Bi3Fe2NiS8 (R3m)

Bi3Fe2NiS8 was derived from Ru3Fe3S8 (R-3m; itself made from Fe3O4 by substitution) by replacing Ru by Bi, then replacing 33.3% of the Fe by Ni in an ordered pattern.

Method
VASP relaxed the cell in PBE, with PBE PAW potentials (S, Fe, Ni, Bi_d), a 450 eV cutoff, Gaussian smearing of 0.1 eV. A copy was also relaxed with the machine-learned potential PET-OMat-S.

Computing times, on virtual CPUs of a shared server
Method | k-points | One run
PBE (VASP) | 6×6×6 | 11 min on 16 CPUs
PET-OMat-S | n/a | under 1 s on 1 CPU
One run is the wall time to compute the 14-atom cell from scratch, at fixed geometry with those k-points, plus any analysis of its bands, orbitals and charges, which differs between methods.

The formation energy's elemental references include the S8 molecule. The spins were started parallel, and another order may lie lower.

Structure
data_Bi3Fe2NiS8
_symmetry_space_group_name_H-M 'R3m'
_symmetry_Int_Tables_number 160
_cell_length_a 7.532
_cell_length_b 7.532
_cell_length_c 19.025
_cell_angle_alpha 90
_cell_angle_beta 90
_cell_angle_gamma 120
loop_
_atom_site_label
_atom_site_fract_x
_atom_site_fract_y
_atom_site_fract_z
S1 0.1689 0.3379 0.0952
S2 0.0106 0.5053 0.2393
S3 0 0 0.76
S4 0 0 0.2415
Ni1 0 0 0.1243
Fe1 0 0 0.4929
Fe2 0 0 0.8777
Bi1 0.0038 0.5019 0.0001

Properties
Property | Method and value
Formation energy (eV/atom) | PET-OMat-S gives −0.189
Volume per atom (Å³) | PET-OMat-S gives 22.41
Bulk modulus (GPa) | PET-OMat-S gives 57

Stability
At 0 K, PET-OMat-S finds no imaginary vibration at the zone centre. Its PBE energy of mixing from Bi3Fe3S8 and Bi3Ni3S8 in the R-3m structure is −15 meV/atom.